Relaxed structures: SrMgPt2Si2

Films of SrMgPt2Si2 were cut with (10-10) or (11-20) faces. Each has the bulk's composition, and bare surfaces. Indices refer to the conventional cell of the ordered crystal (P-3m1). The in-plane lattice was held at the bulk's, and all atoms relaxed.

The (10-10) surface of SrMgPt2Si2 (P-3m1), 11.0 Å film, relaxed in r2SCAN:
18
Lattice="4.2365 0 0 0 7.4207 0 0 0 22.7699" pbc="T T F"
Si 0 4.963 6.586
Pt 0 2.591 6.751
Sr 2.118 7.387 7.467
Mg 2.118 3.738 7.719
Si 0 2.175 8.979
Pt 0 5.121 9.015
Pt 2.118 2.352 10.169
Si 2.118 5.134 10.153
Sr 0 0 11.385
Mg 0 3.71 11.385
Si 2.118 2.286 12.616
Pt 2.118 5.068 12.601
Pt 0 2.3 13.755
Si 0 5.246 13.791
Mg 2.118 3.682 15.051
Sr 2.118 0.033 15.303
Pt 0 4.83 16.019
Si 0 2.457 16.184

The (10-10) surface of SrMgPt2Si2 (P-3m1), 11.0 Å film, relaxed in PBEsol:
18
Lattice="4.2305 0 0 0 7.3099 0 0 0 22.7699" pbc="T T F"
Si 0 4.874 6.575
Pt 0 2.506 6.736
Sr 2.115 7.27 7.505
Mg 2.115 3.66 7.7
Si 0 2.158 8.984
Pt 0 5.017 9.008
Pt 2.115 2.314 10.171
Si 2.115 5.061 10.151
Sr 0 0 11.385
Mg 0 3.655 11.385
Si 2.115 2.249 12.619
Pt 2.115 4.996 12.599
Pt 0 2.293 13.762
Si 0 5.152 13.786
Mg 2.115 3.65 15.07
Sr 2.115 0.039 15.264
Pt 0 4.803 16.034
Si 0 2.436 16.195

The (11-20) surface of SrMgPt2Si2 (P-3m1), 8.5 Å film, relaxed in r2SCAN:
24
Lattice="7.4207 0 0 0 7.3379 0 0 0 19.3457" pbc="T T F"
Si 2.327 1.206 6.54
Sr 0 3.669 6.464
Mg 3.71 3.669 6.464
Si 5.094 6.131 6.54
Pt 4.72 1.17 6.655
Pt 2.701 6.168 6.655
Sr 0 0 8.562
Si 5.197 2.436 8.572
Pt 2.264 2.462 8.64
Si 2.223 4.902 8.572
Pt 5.156 4.876 8.64
Mg 3.71 0 8.787
Mg 3.71 3.669 10.559
Pt 5.156 1.207 10.705
Pt 2.264 6.131 10.705
Si 2.223 1.233 10.774
Sr 0 3.669 10.784
Si 5.197 6.105 10.774
Pt 2.701 2.499 12.691
Pt 4.72 4.839 12.691
Si 5.094 2.463 12.805
Si 2.327 4.875 12.805
Sr 0 0 12.881
Mg 3.71 0 12.882

The (11-20) surface of SrMgPt2Si2 (P-3m1), 8.5 Å film, relaxed in PBEsol:
24
Lattice="7.3099 0 0 0 7.3274 0 0 0 19.3457" pbc="T T F"
Mg 3.655 3.664 6.411
Si 2.269 1.201 6.532
Sr 0 3.664 6.501
Si 5.041 6.126 6.532
Pt 4.665 1.169 6.64
Pt 2.645 6.158 6.64
Sr 0 0 8.581
Si 5.096 2.437 8.574
Pt 2.252 2.452 8.637
Si 2.214 4.89 8.574
Pt 5.058 4.876 8.637
Mg 3.655 0 8.763
Mg 3.655 3.664 10.583
Pt 5.058 1.212 10.709
Pt 2.252 6.116 10.709
Si 2.214 1.226 10.772
Sr 0 3.664 10.765
Si 5.096 6.101 10.772
Pt 2.645 2.494 12.706
Pt 4.665 4.833 12.706
Sr 0 0 12.845
Si 5.041 2.463 12.814
Si 2.269 4.865 12.814
Mg 3.655 0 12.934
